Relaxed structures: SnGe3

One point defect at a time was put into SnGe3: Sn-on-Ge antisite (site 2 of 9); Ge vacancy (site 8 of 9). The perfect cell has 24 atoms. Its lattice was held, and the atoms relaxed.

SnGe3 (Cm), relaxed in PBEsol (GPAW):
{"group": "Cm", "cell": {"a": 21.655, "b": 4.153, "c": 6.844, "beta": 90.03}, "sites": [["Ge", "2a", 0.0575, 0.5, 0.4371], ["Ge", "2a", 0.0608, 0.5, 0.0686], ["Ge", "2a", 0.1083, 0, 0.5684], ["Ge", "2a", 0.1099, 0, 0.9371], ["Ge", "2a", 0.2143, 0, 0.4324], ["Ge", "2a", 0.2143, 0, 0.0729], ["Ge", "2a", 0.3904, 0.5, 0.0724], ["Ge", "2a", 0.395, 0.5, 0.4314], ["Ge", "2a", 0.4481, 0, 0.5452], ["Sn", "2a", 0.2759, 0.5, 0.9542], ["Sn", "2a", 0.2781, 0.5, 0.5483], ["Sn", "2a", 0.4474, 0, 0.9322]]}

A neutral Sn-on-Ge antisite (site 2 of 9) in SnGe3 (Cm), 24-atom cell, relaxed in PBEsol (GPAW):
24
Lattice="-0.0016 -4.1532 6.8444 0.0016 -4.1532 -6.8444 10.8277 2.0766 -0.0025" pbc="T T T"
Sn 8.459 -2.078 -3.901
Sn 4.765 -4.153 -3.744
Ge 1.163 -2.056 -3.725
Ge 9.635 -4.229 -2.971
Ge 2.25 -4.165 -2.944
Ge 6.067 -2.083 -2.862
Ge 6.173 -6.229 -0.573
Ge 2.368 -4.155 -0.492
Ge 9.532 -4.159 -0.48
Ge 2.381 0.003 -0.489
Ge 9.533 0.006 -0.486
Ge 6.159 -2.075 -0.42
Ge 8.434 -6.231 0.315
Sn 4.847 -4.184 0.321
Sn 4.854 0.033 0.331
Ge 8.462 -2.075 0.409
Sn 1.147 -6.232 0.477
Sn 1.148 -2.074 0.472
Ge 8.5 -2.075 2.938
Sn 4.794 -4.158 3.09
Ge 1.138 -2.096 3.113
Ge 6.183 -2.074 3.821
Ge 2.298 -4.14 3.902
Ge 9.643 -4.078 3.867

A neutral Ge vacancy (site 8 of 9) in SnGe3 (Cm), 24-atom cell, relaxed in PBEsol (GPAW):
23
Lattice="-0.0016 -4.1532 6.8444 0.0016 -4.1532 -6.8444 10.8277 2.0766 -0.0025" pbc="T T T"
Ge 8.55 -2.055 -3.919
Sn 4.747 -4.168 -3.727
Ge 2.127 -4.051 -3.025
Ge 9.625 -4.134 -2.968
Ge 6.213 -2.047 -3.006
Ge 9.566 0.009 -0.596
Ge 6.203 -6.241 -0.504
Ge 2.275 -4.293 -0.524
Ge 6.213 -2.073 -0.541
Ge 9.636 -4.142 -0.412
Sn 4.795 -4.143 0.285
Sn 4.791 -0.021 0.305
Ge 8.497 -6.235 0.397
Sn 1.187 -2.082 0.45
Ge 8.494 -2.054 0.403
Sn 1.142 -6.241 1.039
Ge 8.535 -2.062 2.934
Sn 4.681 -4.153 3.099
Ge 1.158 -2.088 3.103
Ge 9.814 -4.125 3.711
Ge 2.062 -4.302 3.831
Ge 6.216 -2.113 3.884
Ge 2.278 -4.023 6.325
